Crystal record: Pb3YTe4 (Cmmm)

Pb3YTe4 was built from Ca3YTe4 (Cmmm) by replacing Ca by Pb.

The geometry is from PBEsol (VASP, 450 eV cutoff) under symmetry constraints. Values from the hybrid HSE06 (VASP), the machine-learned potential PET-OMAD-S and r2SCAN (VASP) follow a separate relaxation.

Computing times, on virtual CPUs of a shared AMD EPYC server
Method | k-points | One run
PBEsol (VASP) | 5×5×9 | 4 min on 1 CPU
r2SCAN (VASP) | 5×5×9 | 2.3 min on 4 CPUs
rMS-RPBEl (VASP) | 5×5×9 | 2.6 min on 4 CPUs
HSEsol (VASP) | 4×4×8 | 9.9 min on 16 CPUs
HSE06 (VASP) | 4×4×8 | 20 min on 16 CPUs
PET-OMAD-S | n/a | under 1 s on 1 CPU
One run is the wall time to compute the 8-atom cell from scratch, at fixed geometry with those k-points, plus any analysis of its bands, orbitals and charges, which differs between methods. HSEsol (VASP) takes its exact exchange from every second k-point along each axis. HSE06 (VASP) takes its exact exchange from every second k-point along each axis.

A machine-learned potential finds that this structure, once disturbed, distorts and gains at least 20 meV per atom. HSE06 tends to make a metal's bands too wide and its moments too large, so a GGA is often nearer to measurement. The density of states is a broadened average over interpolated bands, and can be 20% or more from the value at the Fermi level itself.

Formation energy (eV/atom): PBEsol gives −0.576, HSE06 gives −0.702, PET-OMAD-S gives −0.608, r2SCAN gives −0.735
Volume per atom (Å³): PBEsol gives 32.67, HSE06 gives 33.99, PET-OMAD-S gives 32.55, r2SCAN gives 34.35
Bulk modulus (GPa): PBEsol gives 44, PET-OMAD-S gives 39
Density of states at E_F (states/eV per atom): PBEsol gives 0.64, HSE06 gives 0.33, r2SCAN gives 0.44
Shear modulus (GPa): PBEsol gives 11, PET-OMAD-S gives 15
Debye temperature from elasticity (K): PBEsol gives 124, PET-OMAD-S gives 144

It has no band gap in PBEsol, and the states at the Fermi level are mainly Pb p and Y d. It has none in HSEsol or HSE06 either.

At 0 K, PBEsol finds no imaginary vibration at the zone centre, though PET-OMAD-S finds a vibration that is very soft or unstable.

The crystal is orthorhombic (Cmmm). Its primitive cell in extended XYZ format, in Å:
8
Lattice="4.8436 -6.3371 0 4.8436 6.3371 0 0 0 4.258" pbc="T T T"
Pb 0 0 0
Pb 2.422 3.169 2.129
Pb 2.422 -3.169 2.129
Y 4.844 0 0
Te 2.612 0 2.129
Te 7.075 0 2.129
Te 4.844 -3.103 0
Te 4.844 3.103 0